Computed properties of CdMg5Sb4 (P-42m)

CdMg5Sb4 was built from CdZn5P4 (P-42m; itself made from Zn3P2 by substitution) by replacing P by Sb, then replacing Zn by Mg.

PBEsol: plane-wave DFT (VASP), gave the structure
SevenNet-0: machine-learned potential, relaxed for itself

Computing times, on virtual CPUs of a shared server
Method | k-points | One run
PBEsol (VASP) | 5×5×5 | 2.6 min on 1 CPU
revTPSS (VASP) | 5×5×5 | 7.8 min on 4 CPUs
SevenNet-0 | n/a | under 1 s on 1 CPU
One run is the wall time to compute the 10-atom cell from scratch, at fixed geometry with those k-points, plus any analysis of its bands, orbitals and charges, which differs between methods.

A machine-learned potential finds that this structure, once disturbed, distorts and gains at least 119 meV per atom.

The crystal is tetragonal, P-42m (No. 111), with a = 6.598 Å, c = 6.669 Å. Its sites are Sb 4n (0.246, 0.246, 0.249); Mg 2f (0, 1/2, 1/2), 2e (0, 1/2, 0), 1c (0, 0, 1/2); Cd 1d (1/2, 1/2, 0).

Method | Formation energy (eV/atom) | Volume per atom (Å³)
PBEsol | −0.175 | 29.03
SevenNet-0 | −0.231 | 29.67

It has no band gap in PBEsol.

At 0 K, SevenNet-0 finds a vibration that is very soft or unstable.